W2ZrTi3N6 (Cm)

W2ZrTi3N6 was modelled from Hf2ZrTi3N6 (Cm; itself made from HfN by substitution) by replacing Hf by W.

We optimised the atoms and lattice with plane-wave r2SCAN in VASP, keeping the symmetry. For comparison we relaxed it with PBEsol (VASP) and the machine-learned potential MACE-MPA-0.

Computing times, on virtual CPUs of a shared AMD EPYC server
Method | k-points | One run
r2SCAN (VASP) | 7×7×5 | not given
r2SCAN (GPAW) | 7×7×5 | 15 min on 8 CPUs
PBEsol (VASP) | 7×7×5 | not given
LAK (VASP) | 7×7×5 | not given
MACE-MPA-0 | n/a | under 1 s on 1 CPU
One run is the wall time to compute the 12-atom cell from scratch, at fixed geometry with those k-points, plus any analysis of its bands, orbitals and charges, which differs between methods.

A machine-learned potential finds that this structure, once disturbed, distorts and gains at least 19 meV per atom. The density of states is a broadened average over interpolated bands, and can be 20% or more from the value at the Fermi level itself.

{"space_group": "Cm (No. 8)", "abc_angstrom": [9.659, 4.297, 6.241], "angles": [90, 108.89, 90], "sites": [["N", "2a", 0.5114, 0, 0.5149], ["N", "2a", 0.8269, 0, 0.1881], ["N", "2a", 0.5143, 0, 0.9918], ["N", "2a", 0.1621, 0, 0.8418], ["N", "2a", 0.8261, 0, 0.6437], ["N", "2a", 0.1623, 0, 0.3191], ["Ti", "2a", 0.9918, 0, 0.4971], ["Ti", "2a", 0.6413, 0, 0.321], ["Ti", "2a", 0.694, 0, 0.8523], ["Zr", "2a", 0.3375, 0, 0.6637], ["W", "2a", 0.983, 0, 0.9939], ["W", "2a", 0.3493, 0, 0.1726]]}

At 0 K, MACE-MPA-0 finds it unstable, with imaginary vibration at the zone centre (down to 26i cm⁻¹).

Property | Method and value
Formation energy (eV/atom) | r2SCAN gives −1.314, PBEsol gives −1.341, MACE-MPA-0 gives −1.200
Volume per atom (Å³) | r2SCAN gives 10.21, PBEsol gives 9.97, MACE-MPA-0 gives 10.30
Density of states within 0.4 eV of E_F (states/eV per atom) | r2SCAN gives 0.30, PBEsol gives 0.36

It has no band gap in r2SCAN, and the states at the Fermi level are mainly W d and Ti d.